Relaxed structures: HfCoNiSi2

Films of HfCoNiSi2 with (100) faces were cut to different thicknesses. Each has the bulk's composition, and bare surfaces. The in-plane lattice was held at the bulk's, and all atoms relaxed.

HfCoNiSi2 (I-4m2), spin-polarized, relaxed in PBEsol (Quantum ESPRESSO):
{"group": "I-4m2", "cell": {"a": 3.68, "c": 9.656}, "sites": [["Co", "2c", 0, 0.5, 0.25], ["Hf", "2a", 0, 0, 0], ["Ni", "2d", 0, 0.5, 0.75], ["Si", "4e", 0, 0, 0.3812]]}
